Crystal record: Ta2Au9Ni (P4/mmm)

This crystal was derived from Ta2Pt9Ni (P4/mmm) by replacing Pt by Au.

How was it computed?
The geometry is from PBEsol (our DFT code, 420 eV cutoff) under symmetry constraints. Values from the machine-learned potential SevenNet-0 and r2SCAN (our DFT code) follow a separate relaxation.

Computing times, on virtual CPUs of a shared Intel Xeon server
Method | k-points | One run
PBEsol (our DFT code) | 8×8×3 | 63 s on 1 CPU
rMGGAC (VASP) | 8×8×3 | not given
r2SCAN (our DFT code) | 8×8×3 | 89 s on 1 CPU
SevenNet-0 | n/a | under 1 s on 1 CPU
One run is the wall time to compute the 12-atom cell from scratch, at fixed geometry with those k-points, plus any analysis of its bands, orbitals and charges, which differs between methods.

A machine-learned potential finds that this structure, once disturbed, distorts and gains at least 55 meV per atom. The properties listed below are for a state with no moment on Ni. The density of states is a broadened average over interpolated bands, and can be 20% or more from the value at the Fermi level itself.

What does the calculation predict?
Property | PBEsol | SevenNet-0 | r2SCAN
Formation energy (eV/atom) | 0.174 | 0.031 | 0.223
Volume per atom (Å³) | 16.66 | 17.39 | 17.05
Bulk modulus (GPa) | n/a | 157 | n/a
Density of states within 0.4 eV of E_F (states/eV per atom) | 1.10 | n/a | 1.06
Highest phonon at Γ (cm⁻¹) | 155 | 126 | 147

It has no band gap in PBEsol, and the states at the Fermi level are mainly Ta d and Au d. The hybrid HISS in our DFT code has no result, as it relaxes the crystal to another structure. The hybrid HSE06 in our DFT code has no result, as it relaxes the crystal to another structure.

What is known of its stability?
At 0 K, PBEsol finds it unstable, with imaginary vibration at the zone centre (down to 32i cm⁻¹). In PBEsol it is unstable against its elements.

Where are the atoms?
The crystal is tetragonal (P4/mmm). Its primitive cell in fractional coordinates:
a, b, c = 4.168, 4.168, 11.506 Å; α, β, γ = 90°, 90°, 90°
Ni 0 0 0
Ta 0 0 0.3233
Ta 0 0 0.6767
Au 0.5 0.5 0
Au 0 0.5 0.5
Au 0.5 0 0.5
Au 0.5 0.5 0.3303
Au 0.5 0.5 0.6697
Au 0 0.5 0.1601
Au 0 0.5 0.8399
Au 0.5 0 0.1601
Au 0.5 0 0.8399